Relaxed structures: Sc2InGaO6

The Sc and Ga atoms of Sc2InGaO6 were arranged in different patterns on the sites that they share. All patterns used one cell of 20 atoms with 6 of these sites, and the atoms and the lattice relaxed.

Sc2InGaO6 (R3), R3 order with 100% unlike pairs, relaxed in PBE (VASP):
{"group": "R3", "cell": {"a": 5.346, "c": 14.352}, "sites": [["Ga", "3a", 0, 0, 0.6463], ["In", "3a", 0, 0, 0.1404], ["O", "9b", 0.0134, 0.3189, 0.2528], ["O", "9b", 0.0494, 0.6773, 0.4147], ["Sc", "3a", 0, 0, 0.3536], ["Sc", "3a", 0, 0, 0.8572]]}

Sc2InGaO6 (R3), R3 order with 75% unlike pairs, relaxed in PBE (VASP):
{"group": "R3", "cell": {"a": 5.33, "c": 14.38}, "sites": [["Ga", "3a", 0, 0, 0.352], ["In", "3a", 0, 0, 0.1391], ["O", "9b", 0.0394, 0.3634, 0.9206], ["O", "9b", 0.0483, 0.6973, 0.4154], ["Sc", "3a", 0, 0, 0.644], ["Sc", "3a", 0, 0, 0.8567]]}

Sc2InGaO6 (R3), R3 order with 62% unlike pairs, relaxed in PBE (VASP):
{"group": "R3", "cell": {"a": 5.351, "c": 28.608}, "sites": [["Ga", "3a", 0, 0, 0.321], ["Ga", "3a", 0, 0, 0.9283], ["In", "3a", 0, 0, 0.0693], ["In", "3a", 0, 0, 0.5715], ["O", "9b", 0.0035, 0.6973, 0.1261], ["O", "9b", 0.004, 0.6817, 0.6258], ["O", "9b", 0.0138, 0.297, 0.373], ["O", "9b", 0.0149, 0.2975, 0.8768], ["Sc", "3a", 0, 0, 0.1782], ["Sc", "3a", 0, 0, 0.4271], ["Sc", "3a", 0, 0, 0.6762], ["Sc", "3a", 0, 0, 0.8232]]}

Sc2InGaO6 (R3), R3 order with 12% unlike pairs, relaxed in PBE (VASP):
{"group": "R3", "cell": {"a": 5.338, "c": 28.731}, "sites": [["Ga", "3a", 0, 0, 0.3242], ["Ga", "3a", 0, 0, 0.6764], ["In", "3a", 0, 0, 0.428], ["In", "3a", 0, 0, 0.9322], ["O", "9b", 0.0097, 0.6979, 0.3719], ["O", "9b", 0.031, 0.6708, 0.5414], ["O", "9b", 0.0474, 0.3662, 0.791], ["O", "9b", 0.0499, 0.356, 0.294], ["Sc", "3a", 0, 0, 0.0702], ["Sc", "3a", 0, 0, 0.178], ["Sc", "3a", 0, 0, 0.5729], ["Sc", "3a", 0, 0, 0.8232]]}
